Relaxed structures: Hf3Te2

The amount of S in Hf3Te2 was varied, by putting it in place of one Te atom in cells of 45, 25 and 10 atoms. In each cell the atoms and the lattice relaxed.

Hf3Te2 (I4/mmm), relaxed in r2SCAN+D3(BJ) (our DFT code):
{"group": "I4/mmm", "cell": {"a": 3.682, "c": 18.206}, "sites": [["Hf", "2a", 0, 0, 0], ["Hf", "4e", 0, 0, 0.4065], ["Te", "4e", 0, 0, 0.1658]]}

Hf3Te2 (I4/mmm), relaxed in LDA (SIESTA):
{"group": "I4/mmm", "cell": {"a": 3.636, "c": 17.569}, "sites": [["Hf", "2a", 0, 0, 0], ["Hf", "4e", 0, 0, 0.4059], ["Te", "4e", 0, 0, 0.1704]]}

S substituting for Te in Hf3Te2 (I4/mmm), 5.56% S, relaxed in r2SCAN+D3(BJ) (our DFT code):
{"group": "I4mm", "cell": {"a": 10.99, "c": 18.212}, "sites": [["Hf", "2a", 0, 0, 0.3376], ["Hf", "2a", 0, 0, 0.7381], ["Hf", "2a", 0, 0, 0.9252], ["Hf", "8c", 0.1613, 0.1613, 0.2371], ["Hf", "8c", 0.1667, 0.1667, 0.4286], ["Hf", "8c", 0.1684, 0.1684, 0.8324], ["Hf", "8d", 0, 0.3323, 0.3328], ["Hf", "8d", 0, 0.3335, 0.9265], ["Hf", "8d", 0, 0.334, 0.7379], ["S", "2a", 0, 0, 0.1932], ["Te", "2a", 0, 0, 0.5023], ["Te", "8c", 0.1657, 0.1657, 0.9991], ["Te", "8c", 0.1685, 0.1685, 0.6669], ["Te", "8d", 0, 0.3317, 0.1652], ["Te", "8d", 0, 0.334, 0.4995]]}

S substituting for Te in Hf3Te2 (I4/mmm), 5.56% S, relaxed in rVV10 (our DFT code):
{"group": "I4mm", "cell": {"a": 11.121, "c": 18.489}, "sites": [["Hf", "2a", 0, 0, 0.3379], ["Hf", "2a", 0, 0, 0.7404], ["Hf", "2a", 0, 0, 0.923], ["Hf", "8c", 0.1614, 0.1614, 0.2388], ["Hf", "8c", 0.1667, 0.1667, 0.4268], ["Hf", "8c", 0.1687, 0.1687, 0.8323], ["Hf", "8d", 0, 0.3318, 0.3327], ["Hf", "8d", 0, 0.3336, 0.9245], ["Hf", "8d", 0, 0.3343, 0.74], ["S", "2a", 0, 0, 0.1934], ["Te", "2a", 0, 0, 0.5027], ["Te", "8c", 0.1656, 0.1656, 0.9994], ["Te", "8c", 0.1683, 0.1683, 0.6666], ["Te", "8d", 0, 0.3315, 0.1646], ["Te", "8d", 0, 0.334, 0.4999]]}

S substituting for Te in Hf3Te2 (I4/mmm), 5.56% S, relaxed in HSE06+D3(BJ) (our DFT code):
{"group": "I4mm", "cell": {"a": 10.865, "c": 17.234}, "sites": [["Hf", "2a", 0, 0, 0.3363], ["Hf", "2a", 0, 0, 0.7316], ["Hf", "2a", 0, 0, 0.9312], ["Hf", "8c", 0.1612, 0.1612, 0.2296], ["Hf", "8c", 0.167, 0.167, 0.4352], ["Hf", "8c", 0.1685, 0.1685, 0.8326], ["Hf", "8d", 0, 0.332, 0.3328], ["Hf", "8d", 0, 0.3335, 0.9329], ["Hf", "8d", 0, 0.3338, 0.7318], ["S", "2a", 0, 0, 0.183], ["Te", "2a", 0, 0, 0.5098], ["Te", "8c", 0.1649, 0.1649, 0.0084], ["Te", "8c", 0.1684, 0.1684, 0.6587], ["Te", "8d", 0, 0.3332, 0.1573], ["Te", "8d", 0, 0.3339, 0.5078]]}

S substituting for Te in Hf3Te2 (I4/mmm), 10% S, relaxed in r2SCAN+D3(BJ) (our DFT code):
{"group": "I4", "cell": {"a": 8.173, "c": 18.159}, "sites": [["Hf", "2a", 0, 0, 0.4033], ["Hf", "2a", 0, 0, 0.8043], ["Hf", "2a", 0, 0, 0.992], ["Hf", "8c", 0.0978, 0.3025, 0.8987], ["Hf", "8c", 0.0982, 0.2906, 0.3031], ["Hf", "8c", 0.0996, 0.2998, 0.4938], ["S", "2a", 0, 0, 0.2587], ["Te", "2a", 0, 0, 0.568], ["Te", "8c", 0.0982, 0.302, 0.7317], ["Te", "8c", 0.0994, 0.2986, 0.0662]]}

S substituting for Te in Hf3Te2 (I4/mmm), 10% S, relaxed in rVV10 (our DFT code):
{"group": "I4", "cell": {"a": 8.267, "c": 18.467}, "sites": [["Hf", "2a", 0, 0, 0.4036], ["Hf", "2a", 0, 0, 0.806], ["Hf", "2a", 0, 0, 0.9903], ["Hf", "8c", 0.0978, 0.3025, 0.8986], ["Hf", "8c", 0.0983, 0.2911, 0.3049], ["Hf", "8c", 0.0997, 0.3, 0.492], ["S", "2a", 0, 0, 0.2592], ["Te", "2a", 0, 0, 0.5681], ["Te", "8c", 0.0987, 0.302, 0.7313], ["Te", "8c", 0.0995, 0.2987, 0.0664]]}

S substituting for Te in Hf3Te2 (I4/mmm), 10% S, relaxed in HSE06+D3(BJ) (our DFT code):
{"group": "I4", "cell": {"a": 8.082, "c": 17.167}, "sites": [["Hf", "2a", 0, 0, 0.4021], ["Hf", "2a", 0, 0, 0.7979], ["Hf", "2a", 0, 0, 0.9981], ["Hf", "8c", 0.0981, 0.2899, 0.2956], ["Hf", "8c", 0.0986, 0.3005, 0.5006], ["Hf", "8c", 0.0987, 0.3017, 0.8989], ["S", "2a", 0, 0, 0.2486], ["Te", "2a", 0, 0, 0.5754], ["Te", "8c", 0.0965, 0.3014, 0.7238], ["Te", "8c", 0.0995, 0.2965, 0.0756]]}

S substituting for Te in Hf3Te2 (I4/mmm), 25% S, relaxed in r2SCAN+D3(BJ) (our DFT code):
10
Lattice="-3.6138 3.6138 0 3.6128 3.6128 0 -1.8064 -1.8064 -9.0705" pbc="T T T"
Hf 1.806 1.806 -9.026
Hf 0 0 -7.261
Hf -0.001 3.613 -7.256
S -1.807 1.807 -6.461
Te 1.806 1.806 -5.919
Te 0 0 -3.026
Te -0.001 3.613 -3.04
Hf -1.807 1.807 -1.692
Hf 1.806 1.806 -1.669
Hf -0.001 3.613 -0.003

S substituting for Te in Hf3Te2 (I4/mmm), 25% S, relaxed in rVV10 (our DFT code):
10
Lattice="-3.6533 3.6533 0 3.6522 3.6522 0 -1.8261 -1.8261 -9.2323" pbc="T T T"
Hf 1.826 1.826 -9.187
Hf 0 0 -7.414
Hf -0.001 3.653 -7.41
S -1.827 1.827 -6.583
Te 1.826 1.826 -6.009
Te 0 0 -3.087
Te -0.001 3.653 -3.099
Hf -1.827 1.827 -1.695
Hf 1.826 1.826 -1.672
Hf -0.001 3.653 -0.006

S substituting for Te in Hf3Te2 (I4/mmm), 25% S, relaxed in HSE06+D3(BJ) (our DFT code):
10
Lattice="-3.5833 3.5833 0 3.5815 3.5815 0 -1.7908 -1.7908 -8.4915" pbc="T T T"
Hf -1.792 1.792 -8.487
Hf 1.791 1.791 -8.455
Hf 0 0 -6.656
Hf -0.001 3.582 -6.645
S -1.792 1.792 -5.876
Te 1.791 1.791 -5.417
Te 0 0 -3.016
Te -0.001 3.582 -3.023
Hf -1.792 1.792 -1.704
Hf 1.791 1.791 -1.67

S substituting for Te in Hf3Te2 (I4/mmm), 25% S, relaxed in LDA (SIESTA):
10
Lattice="-3.5665 3.5665 0 3.565 3.565 0 -1.7825 -1.7825 -8.774" pbc="T T T"
Hf 1.782 1.782 -8.733
Hf 0 0 -6.999
Hf -0.001 3.566 -6.992
S -1.783 1.783 -6.202
Te 1.782 1.782 -5.653
Te 0 0 -3.013
Te -0.001 3.566 -3.023
Hf -1.783 1.783 -1.643
Hf 1.782 1.782 -1.607
Hf -0.001 3.566 -0.005
